Relaxed structures: SrAl2Si2

In SrAl2Si2, one Al atom in 12 was replaced by Zn or Cd. All runs used one cell of 30 atoms, in which the atoms and the lattice relaxed.

SrAl2Si2 (P-3m1), relaxed in PBE (VASP):
{"group": "P-3m1", "cell": {"a": 4.208, "c": 7.431}, "sites": [["Al", "2d", "1/3", "2/3", 0.626], ["Si", "2d", "1/3", "2/3", 0.2762], ["Sr", "1a", 0, 0, 0]]}

Zn substituting for Al in SrAl2Si2 (P-3m1), 1 in 12, relaxed in PBE (VASP):
{"group": "P31m", "cell": {"a": 7.271, "c": 14.928}, "sites": [["Al", "1a", 0, 0, 0.6875], ["Al", "2b", "1/3", "2/3", 0.1867], ["Al", "2b", "1/3", "2/3", 0.688], ["Al", "3c", 0, 0.6663, 0.8132], ["Al", "3c", 0, 0.6706, 0.3105], ["Si", "1a", 0, 0, 0.3645], ["Si", "1a", 0, 0, 0.8619], ["Si", "2b", "1/3", "2/3", 0.3609], ["Si", "2b", "1/3", "2/3", 0.8627], ["Si", "3c", 0, 0.666, 0.1382], ["Si", "3c", 0, 0.6664, 0.6386], ["Sr", "3c", 0, 0.3318, 0.002], ["Sr", "3c", 0, 0.333, 0.4992], ["Zn", "1a", 0, 0, 0.184]]}

Cd substituting for Al in SrAl2Si2 (P-3m1), 1 in 12, relaxed in PBE (VASP):
{"group": "P31m", "cell": {"a": 7.31, "c": 14.948}, "sites": [["Al", "1a", 0, 0, 0.6867], ["Al", "2b", "1/3", "2/3", 0.1882], ["Al", "2b", "1/3", "2/3", 0.6878], ["Al", "3c", 0, 0.6659, 0.8132], ["Al", "3c", 0, 0.6689, 0.3114], ["Cd", "1a", 0, 0, 0.1815], ["Si", "1a", 0, 0, 0.3683], ["Si", "1a", 0, 0, 0.8607], ["Si", "2b", "1/3", "2/3", 0.3618], ["Si", "2b", "1/3", "2/3", 0.8622], ["Si", "3c", 0, 0.6508, 0.1369], ["Si", "3c", 0, 0.6663, 0.6389], ["Sr", "3c", 0, 0.329, 0.0004], ["Sr", "3c", 0, 0.3337, 0.5001]]}
